Relaxed structures: Ni2PbPtO6

One point defect at a time was put into Ni2PbPtO6: Ni vacancy (site 2 of 2); Li interstitial. The perfect cell has 40 atoms. Its lattice was held, and the atoms relaxed.

A neutral Ni vacancy (site 2 of 2) in Ni2PbPtO6 (R3), 40-atom cell, spin-polarized, relaxed in PBEsol:
{"group": "R3", "cell": {"a": 10.468, "c": 13.906}, "sites": [["Ni", "3a", 0, 0, 0.7945], ["Ni", "9b", 0.0011, 0.4984, 0.2827], ["Ni", "9b", 0.1587, 0.8252, 0.1346], ["O", "9b", 0.0087, 0.3358, 0.2202], ["O", "9b", 0.0122, 0.8285, 0.2091], ["O", "9b", 0.0257, 0.1754, 0.7234], ["O", "9b", 0.0419, 0.6855, 0.7189], ["O", "9b", 0.1328, 0.463, 0.7289], ["O", "9b", 0.1561, 0.667, 0.2169], ["O", "9b", 0.1594, 0.1532, 0.881], ["O", "9b", 0.1686, 0.0456, 0.401], ["Pb", "3a", 0, 0, 0.0103], ["Pb", "9b", 0.0251, 0.5113, 0.0063], ["Pt", "3a", 0, 0, 0.4865], ["Pt", "9b", 0.004, 0.5001, 0.4833]]}

A neutral Ni vacancy (site 2 of 2) in Ni2PbPtO6 (R3), 40-atom cell, spin-polarized, relaxed in r2SCAN:
{"group": "R3", "cell": {"a": 10.497, "c": 14.024}, "sites": [["Ni", "3a", 0, 0, 0.7907], ["Ni", "9b", 0.0002, 0.505, 0.7998], ["Ni", "9b", 0.0029, 0.5001, 0.2825], ["O", "9b", 0.0029, 0.3445, 0.8876], ["O", "9b", 0.0133, 0.8258, 0.2122], ["O", "9b", 0.0224, 0.1814, 0.723], ["O", "9b", 0.032, 0.6836, 0.722], ["O", "9b", 0.1459, 0.4709, 0.7278], ["O", "9b", 0.1578, 0.1554, 0.8837], ["O", "9b", 0.1634, 0.6738, 0.2189], ["O", "9b", 0.166, 0.0334, 0.4007], ["Pb", "3a", 0, 0, 0.0012], ["Pb", "9b", 0.0219, 0.5098, 0.0023], ["Pt", "3a", 0, 0, 0.4857], ["Pt", "9b", 0.0022, 0.5004, 0.4837]]}

A neutral Li interstitial in Ni2PbPtO6 (R3), 40-atom cell, spin-polarized, relaxed in PBEsol:
{"group": "R3", "cell": {"a": 10.468, "c": 13.906}, "sites": [["Li", "3a", 0, 0, 0.151], ["Ni", "3a", 0, 0, 0.3232], ["Ni", "3a", 0, 0, 0.7759], ["Ni", "9b", 0.163, 0.8286, 0.6259], ["Ni", "9b", 0.1688, 0.8298, 0.1121], ["O", "9b", 0.0023, 0.8326, 0.0514], ["O", "9b", 0.0065, 0.8477, 0.3967], ["O", "9b", 0.0072, 0.843, 0.7026], ["O", "9b", 0.0143, 0.3454, 0.7114], ["O", "9b", 0.0156, 0.1522, 0.2423], ["O", "9b", 0.039, 0.686, 0.2225], ["O", "9b", 0.1268, 0.4454, 0.2186], ["O", "9b", 0.1603, 0.0437, 0.8836], ["Pb", "3a", 0, 0, 0.539], ["Pb", "9b", 0.0082, 0.4992, 0.5038], ["Pt", "3a", 0, 0, 0.976], ["Pt", "9b", 0.0062, 0.4988, 0.9836]]}

A neutral Li interstitial in Ni2PbPtO6 (R3), 40-atom cell, spin-polarized, relaxed in r2SCAN:
{"group": "R3", "cell": {"a": 10.497, "c": 14.024}, "sites": [["Li", "3a", 0, 0, 0.1462], ["Ni", "3a", 0, 0, 0.3109], ["Ni", "3a", 0, 0, 0.7764], ["Ni", "9b", 0.1662, 0.8319, 0.6276], ["Ni", "9b", 0.1668, 0.3339, 0.1168], ["O", "9b", 0.0014, 0.8421, 0.3914], ["O", "9b", 0.009, 0.8346, 0.7136], ["O", "9b", 0.0112, 0.3374, 0.7168], ["O", "9b", 0.026, 0.1701, 0.2279], ["O", "9b", 0.0318, 0.6823, 0.2251], ["O", "9b", 0.1414, 0.4596, 0.2236], ["O", "9b", 0.1568, 0.0288, 0.885], ["O", "9b", 0.1681, 0.163, 0.0529], ["Pb", "3a", 0, 0, 0.5137], ["Pb", "9b", 0.0055, 0.501, 0.5023], ["Pt", "3a", 0, 0, 0.9763], ["Pt", "9b", 0.0033, 0.5009, 0.9851]]}
